Crystal record: KInSi2O6 (C2/c)

This crystal was built from KInGe2O6 (C2/c) by replacing Ge by Si.

We optimised the atoms and lattice with plane-wave r2SCAN in our DFT code, keeping the symmetry. For comparison we relaxed it with the hybrid HSE06 (our DFT code) and PBEsol (our DFT code).

Computing times, on virtual CPUs of a shared AMD EPYC server
Method | k-points | One run
r2SCAN (our DFT code) | 3×3×4 | 48 s on 1 CPU
PBEsol (our DFT code) | 3×3×4 | 25 s on 1 CPU
r2SCAN+D3(BJ) (our DFT code) | 3×3×4 | 26 s on 1 CPU
DD-r2SCANH (VASP) | 2×2×2 | not given
HSE06 (our DFT code) | 3×3×3 | 43 s on 2 CPUs
One run is the wall time to compute the 20-atom cell from scratch, at fixed geometry with those k-points, plus any analysis of its bands, orbitals and charges, which differs between methods. One run of DD-r2SCANH (VASP) leaves out the run for its permittivity. Semilocal runs correct the energies, forces and stresses of HSE06 (our DFT code) for a coarse k-mesh, and a single run's time leaves them out.

The HSE06 k-mesh is coarse, which can put its gap about 0.05 eV off.

{"space_group": "C2/c (No. 15)", "abc_angstrom": [9.99, 9.439, 5.39], "angles": [90, 103.96, 90], "sites": [["O", "8f", 0.3833, 0.0714, 0.3622], ["O", "8f", 0.1605, 0.0123, 0.5249], ["O", "8f", 0.1512, 0.2392, 0.2243], ["K", "4e", 0, 0.1871, 0.75], ["Si", "8f", 0.2152, 0.0848, 0.2876], ["In", "4e", 0, 0.3919, 0.25]]}

Band gap (eV): r2SCAN gives 4.37, HSE06 gives 5.48, PBEsol gives 3.60
Formation energy (eV/atom): r2SCAN gives −2.627, HSE06 gives −2.473, PBEsol gives −2.447
Volume per atom (Å³): r2SCAN gives 12.33, HSE06 gives 12.40, PBEsol gives 12.36
Mean static permittivity: r2SCAN gives 6.9, PBEsol gives 7.4
Bulk modulus (GPa): PBEsol gives 107
Harmonic-mean electron mass (m_e): r2SCAN gives 0.447, HSE06 gives 0.442, PBEsol gives 0.430

In r2SCAN the gap is nearly direct; the valence edge is mainly O p; the conduction edge is mainly O s and In s. The hybrid DD-r2SCANH in the program VASP disagrees on the band gap, giving 7.58 eV. AK13 in the program VASP disagrees on the harmonic-mean electron mass, giving 0.603 m_e.

At 0 K, r2SCAN finds no imaginary vibration at the zone centre.